Relaxed structures: TiC

Films of TiC with (10-10) faces were cut to different thicknesses. Each has the bulk's composition, and bare surfaces. The in-plane lattice was held at the bulk's, and all atoms relaxed.

The (10-10) surface of TiC (P63/mmc), 6.2 Å film, relaxed in PBEsol (VASP):
8
Lattice="3.5833 0 0 0 4.2512 0 0 0 17.137" pbc="T T F"
Ti 1.792 1.86 6.6
C 1.792 3.985 6.557
C 0 1.86 7.514
Ti 0 3.985 7.507
Ti 0 1.86 9.63
C 0 3.985 9.623
Ti 1.792 3.985 10.537
C 1.792 1.86 10.58

The (10-10) surface of TiC (P63/mmc), 9.3 Å film, relaxed in PBEsol (VASP):
12
Lattice="3.5833 0 0 0 4.2512 0 0 0 20.2398" pbc="T T F"
C 1.792 3.985 6.55
Ti 1.792 1.86 6.593
C 0 1.86 7.523
Ti 0 3.985 7.516
Ti 0 1.86 9.618
C 0 3.985 9.621
C 1.792 1.86 10.619
Ti 1.792 3.985 10.622
Ti 1.792 1.86 12.724
C 1.792 3.985 12.716
Ti 0 3.985 13.647
C 0 1.86 13.69

The (10-10) surface of TiC (P63/mmc), 12.4 Å film, relaxed in PBEsol (VASP):
16
Lattice="3.5833 0 0 0 4.2512 0 0 0 23.3426" pbc="T T F"
C 1.792 3.985 6.549
Ti 1.792 1.86 6.595
C 0 1.86 7.526
Ti 0 3.985 7.516
Ti 0 1.86 9.616
C 0 3.985 9.619
C 1.792 1.86 10.632
Ti 1.792 3.985 10.632
Ti 1.792 1.86 12.71
C 1.792 3.985 12.711
C 0 1.86 13.723
Ti 0 3.985 13.726
Ti 0 1.86 15.826
C 0 3.985 15.817
Ti 1.792 3.985 16.747
C 1.792 1.86 16.794
